Relaxed structures: ZrC

Films of ZrC with (001) faces were cut to different thicknesses. Each has the bulk's composition, and bare surfaces. The in-plane lattice was held at the bulk's, and all atoms relaxed.

The (001) surface of ZrC (Fm-3m), 4.7 Å film, relaxed in PBEsol (Quantum ESPRESSO):
4
Lattice="3.3005 0 0 0 3.3005 0 0 0 15.3357" pbc="T T F"
C 0 0 6.571
Zr 1.65 1.65 6.569
Zr 0 0 8.767
C 1.65 1.65 8.765

The (001) surface of ZrC (Fm-3m), 9.3 Å film, relaxed in PBEsol (Quantum ESPRESSO):
8
Lattice="3.3005 0 0 0 3.3005 0 0 0 20.0072" pbc="T T F"
C 0 0 6.512
Zr 1.65 1.65 6.589
C 1.65 1.65 8.828
Zr 0 0 8.854
C 0 0 11.179
Zr 1.65 1.65 11.153
Zr 0 0 13.418
C 1.65 1.65 13.495

The (001) surface of ZrC (Fm-3m), 14.0 Å film, relaxed in PBEsol (Quantum ESPRESSO):
12
Lattice="3.3005 0 0 0 3.3005 0 0 0 24.6786" pbc="T T F"
C 0 0 6.507
Zr 1.65 1.65 6.589
C 1.65 1.65 8.818
Zr 0 0 8.859
C 0 0 11.16
Zr 1.65 1.65 11.175
Zr 0 0 13.504
C 1.65 1.65 13.518
Zr 1.65 1.65 15.819
C 0 0 15.861
Zr 0 0 18.089
C 1.65 1.65 18.171

The (001) surface of ZrC (Fm-3m), 18.7 Å film, relaxed in PBEsol (Quantum ESPRESSO):
16
Lattice="3.3005 0 0 0 3.3005 0 0 0 29.35" pbc="T T F"
C 0 0 6.511
Zr 1.65 1.65 6.588
C 1.65 1.65 8.815
Zr 0 0 8.859
C 0 0 11.158
Zr 1.65 1.65 11.179
Zr 0 0 13.51
C 1.65 1.65 13.507
C 0 0 15.843
Zr 1.65 1.65 15.84
Zr 0 0 18.171
C 1.65 1.65 18.192
C 0 0 20.535
Zr 1.65 1.65 20.491
Zr 0 0 22.762
C 1.65 1.65 22.839
